Relaxed structures: MoSSe

A uniaxial stress strained MoSSe along [1-100]. Positive strain is tensile. The atoms and the rest of the lattice relaxed, so that the only stress is the imposed one.

MoSSe (P63mc), -0.8% uniaxial strain along [1-100], relaxed in PBE+D3(BJ) (VASP):
{"group": "Cmc2_1", "cell": {"a": 3.217, "b": 5.518, "c": 12.384}, "sites": [["Mo", "4a", 0, 0.3335, 0.255], ["S", "4a", 0, 0.3325, 0.8787], ["Se", "4a", 0, 0.3325, 0.6163]]}

MoSSe (P63mc), +0.8% uniaxial strain along [1-100], relaxed in PBE+D3(BJ) (VASP):
{"group": "Cmc2_1", "cell": {"a": 3.206, "b": 5.607, "c": 12.355}, "sites": [["Mo", "4a", 0, 0.3332, 0.755], ["S", "4a", 0, 0.3342, 0.3784], ["Se", "4a", 0, 0.3341, 0.1166]]}

MoSSe (P63mc), +1.6% uniaxial strain along [1-100], relaxed in PBE+D3(BJ) (VASP):
{"group": "Cmc2_1", "cell": {"a": 3.201, "b": 5.652, "c": 12.34}, "sites": [["Mo", "4a", 0, 0.333, 0.755], ["S", "4a", 0, 0.3349, 0.3783], ["Se", "4a", 0, 0.3348, 0.1167]]}

MoSSe (P63mc), +1.6% uniaxial strain along [1-100], other dimensions held, relaxed in PBE+D3(BJ) (VASP):
{"group": "Cmc2_1", "cell": {"a": 3.212, "b": 5.652, "c": 12.37}, "sites": [["Mo", "4a", 0, 0.3331, 0.755], ["S", "4a", 0, 0.3346, 0.3779], ["Se", "4a", 0, 0.3345, 0.1171]]}
